Relaxed structures: ZrTi3O8

The amount of F in ZrTi3O8 was varied, by putting it in place of one O atom (site 6 of 8) in cells of 24 and 12 atoms. In each cell the atoms and the lattice relaxed.

ZrTi3O8 (Pm), relaxed in LDA (Quantum ESPRESSO):
{"group": "Pm", "cell": {"a": 5.987, "b": 3.752, "c": 9.121, "beta": 90.85}, "sites": [["O", "1a", 0.063, 0, 0.4339], ["O", "1a", 0.2454, 0, 0.7518], ["O", "1a", 0.5281, 0, 0.0759], ["O", "1a", 0.7499, 0, 0.7608], ["O", "1b", 0.2412, 0.5, 0.2152], ["O", "1b", 0.4832, 0.5, 0.91], ["O", "1b", 0.724, 0.5, 0.2594], ["O", "1b", 0.9628, 0.5, 0.5943], ["Ti", "1a", 0.5012, 0, 0.8639], ["Ti", "1a", 0.9966, 0, 0.6466], ["Ti", "1b", 0.4991, 0.5, 0.1248], ["Zr", "1b", 0.0053, 0.5, 0.3633]]}

F substituting for O (site 6 of 8) in ZrTi3O8 (Pm), 6.25% F, relaxed in LDA (Quantum ESPRESSO):
24
Lattice="-6.0751 -3.7895 -0.1051 6.0751 -3.7895 0.1051 0.1638 3.7895 8.976" pbc="T T T"
O -3.148 -3.789 0.653
O 3.082 -3.789 0.788
Ti -2.982 -1.917 1.066
Ti 3.093 -1.872 1.171
O -1.417 -5.613 1.903
O -1.417 -1.966 1.903
O -4.359 -1.882 2.235
O 1.716 -1.908 2.341
Zr 0.017 -5.675 3.24
Zr 0.017 -1.904 3.24
O -0.253 -3.789 3.883
O -0.366 0 3.85
O 0.291 -1.87 5.351
O 0.291 1.87 5.351
Ti 0.046 0 5.742
Ti 0.16 -3.789 5.813
O -4.396 0 6.656
O -1.377 0 6.752
F 1.666 0 6.799
O 4.793 0 6.983
Ti -2.948 0 7.703
Ti 3.251 0 7.887
O -2.974 -1.904 8.096
O 3.101 -1.885 8.201

F substituting for O (site 6 of 8) in ZrTi3O8 (Pm), 12.5% F, relaxed in LDA (Quantum ESPRESSO):
12
Lattice="0 -3.7946 0 -6.0651 0 -0.1649 -0.262 0 -8.9205" pbc="T T T"
O -3.38 0 -8.241
Ti -3.213 -1.897 -7.905
O -1.605 -1.897 -7.138
O -4.576 -1.897 -6.682
Zr -0.24 -1.897 -5.722
O -0.626 0 -5.076
O -5.941 -1.897 -3.77
Ti -0.102 0 -3.218
F -4.523 0 -2.403
O -1.444 0 -2.072
Ti -3.031 0 -1.196
O -3.218 -1.897 -0.924
